Relaxed structures: Ca2TiGeO6

In Ca2TiGeO6, every Ti atom was replaced by Sn or Hf. Each began in the structure of Ca2TiGeO6, and the atoms and the lattice relaxed within its symmetry.

Ca2TiGeO6 (I4/m), unstable to distortion according to a learned potential, relaxed in PBEsol (GPAW):
{"group": "I4/m", "cell": {"a": 5.3, "c": 7.673}, "sites": [["Ca", "4d", 0, 0.5, 0.25], ["Ge", "2a", 0, 0, 0], ["O", "4e", 0, 0, 0.2469], ["O", "8h", 0.1921, 0.6993, 0], ["Ti", "2b", 0, 0, 0.5]]}

Ca2TiGeO6 (I4/m), unstable to distortion according to a learned potential, relaxed in LDA (Quantum ESPRESSO):
{"group": "I4/m", "cell": {"a": 5.235, "c": 7.593}, "sites": [["Ca", "4d", 0, 0.5, 0.25], ["Ge", "2a", 0, 0, 0], ["O", "4e", 0, 0, 0.2467], ["O", "8h", 0.1904, 0.698, 0], ["Ti", "2b", 0, 0, 0.5]]}

Ca2TiGeO6 (I4/m), unstable to distortion according to a learned potential, relaxed in MS2 (VASP):
{"group": "I4/m", "cell": {"a": 5.31, "c": 7.667}, "sites": [["Ca", "4d", 0, 0.5, 0.25], ["Ge", "2a", 0, 0, 0], ["O", "4e", 0, 0, 0.2457], ["O", "8h", 0.1967, 0.7066, 0], ["Ti", "2b", 0, 0, 0.5]]}

Ca2TiGeO6 (I4/m), unstable to distortion according to a learned potential, relaxed in optB88-vdW (SIESTA):
{"group": "I4/m", "cell": {"a": 5.35, "c": 7.766}, "sites": [["Ca", "4d", 0, 0.5, 0.25], ["Ge", "2a", 0, 0, 0], ["O", "4e", 0, 0, 0.248], ["O", "8h", 0.1918, 0.6969, 0], ["Ti", "2b", 0, 0, 0.5]]}

Ca2SnGeO6 (I4/m), unstable to distortion according to a learned potential, relaxed in PBEsol (GPAW):
{"group": "I4/m", "cell": {"a": 5.385, "c": 7.891}, "sites": [["Ca", "4d", 0, 0.5, 0.25], ["Ge", "2a", 0, 0, 0], ["O", "4e", 0, 0, 0.2416], ["O", "8h", 0.1744, 0.6937, 0], ["Sn", "2b", 0, 0, 0.5]]}

Ca2SnGeO6 (I4/m), unstable to distortion according to a learned potential, relaxed in r2SCAN (VASP):
{"group": "I4/m", "cell": {"a": 5.393, "c": 7.882}, "sites": [["Ca", "4d", 0, 0.5, 0.25], ["Ge", "2a", 0, 0, 0], ["O", "4e", 0, 0, 0.241], ["O", "8h", 0.1776, 0.6981, 0], ["Sn", "2b", 0, 0, 0.5]]}

Ca2SnGeO6 (I4/m), unstable to distortion according to a learned potential, relaxed in LDA (Quantum ESPRESSO):
{"group": "I4/m", "cell": {"a": 5.324, "c": 7.818}, "sites": [["Ca", "4d", 0, 0.5, 0.25], ["Ge", "2a", 0, 0, 0], ["O", "4e", 0, 0, 0.241], ["O", "8h", 0.172, 0.693, 0], ["Sn", "2b", 0, 0, 0.5]]}

Ca2SnGeO6 (I4/m), unstable to distortion according to a learned potential, relaxed in optB88-vdW (SIESTA):
{"group": "I4/m", "cell": {"a": 5.454, "c": 8.061}, "sites": [["Ca", "4d", 0, 0.5, 0.25], ["Ge", "2a", 0, 0, 0], ["O", "4e", 0, 0, 0.2413], ["O", "8h", 0.1679, 0.6895, 0], ["Sn", "2b", 0, 0, 0.5]]}

Ca2HfGeO6 (I4/m), unstable to distortion according to a learned potential, relaxed in PBEsol (GPAW):
{"group": "I4/m", "cell": {"a": 5.436, "c": 7.863}, "sites": [["Ca", "4d", 0, 0.5, 0.25], ["Ge", "2a", 0, 0, 0], ["Hf", "2b", 0, 0, 0.5], ["O", "4e", 0, 0, 0.2403], ["O", "8h", 0.1777, 0.6989, 0]]}

Ca2HfGeO6 (I4/m), unstable to distortion according to a learned potential, relaxed in r2SCAN (VASP):
{"group": "I4/m", "cell": {"a": 5.434, "c": 7.844}, "sites": [["Ca", "4d", 0, 0.5, 0.25], ["Ge", "2a", 0, 0, 0], ["Hf", "2b", 0, 0, 0.5], ["O", "4e", 0, 0, 0.2404], ["O", "8h", 0.1823, 0.7032, 0]]}

Ca2HfGeO6 (I4/m), unstable to distortion according to a learned potential, relaxed in LDA (Quantum ESPRESSO):
{"group": "I4/m", "cell": {"a": 5.37, "c": 7.777}, "sites": [["Ca", "4d", 0, 0.5, 0.25], ["Ge", "2a", 0, 0, 0], ["Hf", "2b", 0, 0, 0.5], ["O", "4e", 0, 0, 0.2401], ["O", "8h", 0.1763, 0.6978, 0]]}

Ca2HfGeO6 (I4/m), unstable to distortion according to a learned potential, relaxed in MS2 (VASP):
{"group": "I4/m", "cell": {"a": 5.423, "c": 7.835}, "sites": [["Ca", "4d", 0, 0.5, 0.25], ["Ge", "2a", 0, 0, 0], ["Hf", "2b", 0, 0, 0.5], ["O", "4e", 0, 0, 0.24], ["O", "8h", 0.1836, 0.7053, 0]]}

Ca2HfGeO6 (I4/m), unstable to distortion according to a learned potential, relaxed in optB88-vdW (SIESTA):
{"group": "I4/m", "cell": {"a": 5.48, "c": 7.943}, "sites": [["Ca", "4d", 0, 0.5, 0.25], ["Ge", "2a", 0, 0, 0], ["Hf", "2b", 0, 0, 0.5], ["O", "4e", 0, 0, 0.2418], ["O", "8h", 0.1785, 0.6968, 0]]}

Ca2SnGeO6 (I4/m), held on the lattice of Ca2TiGeO6, relaxed in HSE06 (VASP):
{"group": "I4/m", "cell": {"a": 5.301, "c": 7.644}, "sites": [["Ca", "4d", 0, 0.5, 0.25], ["Ge", "2a", 0, 0, 0], ["O", "4e", 0, 0, 0.2405], ["O", "8h", 0.1771, 0.6973, 0], ["Sn", "2b", 0, 0, 0.5]]}

Ca2SnGeO6 (I4/m), held on the lattice of Ca2TiGeO6, relaxed in PBEsol (GPAW):
{"group": "I4/m", "cell": {"a": 5.3, "c": 7.673}, "sites": [["Ca", "4d", 0, 0.5, 0.25], ["Ge", "2a", 0, 0, 0], ["O", "4e", 0, 0, 0.2414], ["O", "8h", 0.1736, 0.6926, 0], ["Sn", "2b", 0, 0, 0.5]]}

Ca2SnGeO6 (I4/m), held on the lattice of Ca2TiGeO6, relaxed in r2SCAN (VASP):
{"group": "I4/m", "cell": {"a": 5.31, "c": 7.675}, "sites": [["Ca", "4d", 0, 0.5, 0.25], ["Ge", "2a", 0, 0, 0], ["O", "4e", 0, 0, 0.2406], ["O", "8h", 0.1766, 0.6969, 0], ["Sn", "2b", 0, 0, 0.5]]}

Ca2SnGeO6 (I4/m), held on the lattice of Ca2TiGeO6, relaxed in LDA (Quantum ESPRESSO):
{"group": "I4/m", "cell": {"a": 5.235, "c": 7.593}, "sites": [["Ca", "4d", 0, 0.5, 0.25], ["Ge", "2a", 0, 0, 0], ["O", "4e", 0, 0, 0.2405], ["O", "8h", 0.1711, 0.6919, 0], ["Sn", "2b", 0, 0, 0.5]]}

Ca2SnGeO6 (I4/m), held on the lattice of Ca2TiGeO6, relaxed in optB88-vdW (SIESTA):
{"group": "I4/m", "cell": {"a": 5.351, "c": 7.766}, "sites": [["Ca", "4d", 0, 0.5, 0.25], ["Ge", "2a", 0, 0, 0], ["O", "4e", 0, 0, 0.2406], ["O", "8h", 0.1683, 0.6894, 0], ["Sn", "2b", 0, 0, 0.5]]}
